Crystal record: PbMg4S3Se2 (I4mm)

This crystal was derived from PbCd4S3Se2 (I4mm; itself made from CdS by substitution) by replacing Cd by Mg.

How was it computed?
Structure relaxed by r2SCAN in the program VASP. Also run on that structure: the hybrid HSE06 (VASP). Relaxed separately: PBEsol (VASP).

Computing times, on virtual CPUs of a shared Intel Xeon server
Method | k-points | One run
r2SCAN (VASP) | 7×7×7 | 5.4 min on 2 CPUs
PBEsol (VASP) | 7×7×7 | 2 min on 1 CPU
r2SCAN-L (VASP) | 7×7×7 | 16 min on 1 CPU
HSE06 (VASP) | 8×8×8 | 25 min on 16 CPUs
One run is the wall time to compute the 10-atom cell from scratch, at fixed geometry with those k-points, plus any analysis of its bands, orbitals and charges, which differs between methods. HSE06 (VASP) takes its exact exchange from every second k-point along each axis.

An atom moved by 0.9 Å as the cell relaxed, so its bonds may not be those that it was built with. Spin-orbit coupling is left out of the properties listed below, though the crystal holds Pb. The formation energy's elemental references include the S8 molecule.

What does the calculation predict?
Property | r2SCAN | HSE06 | PBEsol
Band gap (eV) | 1.33 | 1.63 | 0.98
Formation energy (eV/atom) | −1.333 | n/a | −1.151
Volume per atom (Å³) | 21.77 | n/a | 21.36
Harmonic-mean electron mass (m_e) | 0.355 | n/a | 0.381

In r2SCAN the gap is indirect; the valence edge is mainly Se p and S p.

What is known of its stability?
At 0 K, the machine-learned potential PET-OMAD-S finds it unstable against strain.

Where are the atoms?
{"space_group": "I4mm (No. 107)", "abc_angstrom": [3.71, 3.71, 31.62], "angles": [90, 90, 90], "sites": [["S", "2a", 0, 0, 0.9232], ["S", "2a", 0, 0, 0.0883], ["S", "2a", 0, 0, 0.5068], ["Se", "2a", 0, 0, 0.3332], ["Se", "2a", 0, 0, 0.68], ["Mg", "2a", 0, 0, 0.0016], ["Mg", "2a", 0, 0, 0.4222], ["Mg", "2a", 0, 0, 0.1658], ["Mg", "2a", 0, 0, 0.5859], ["Pb", "2a", 0, 0, 0.7929]]}